Relaxed structures: Fe

One point defect at a time was put into pure Fe: Fe vacancy; Fe interstitial; H interstitial. The perfect cell has 27 atoms. Its lattice was held, and the atoms relaxed.

A neutral Fe interstitial in Fe (Fm-3m), 27-atom cell, spin-polarized, relaxed in PBEsol (VASP) (doubtful):
{"group": "I4/mmm", "cell": {"a": 7.219, "c": 10.209}, "sites": [["Fe", "4e", 0, 0, 0.0939], ["Fe", "4e", 0, 0, 0.3307], ["Fe", "8h", 0.1634, 0.1634, 0.5], ["Fe", "8i", 0, 0.3291, 0], ["Fe", "16m", 0.1892, 0.1892, 0.166], ["Fe", "16n", 0, 0.3379, 0.3324]]}
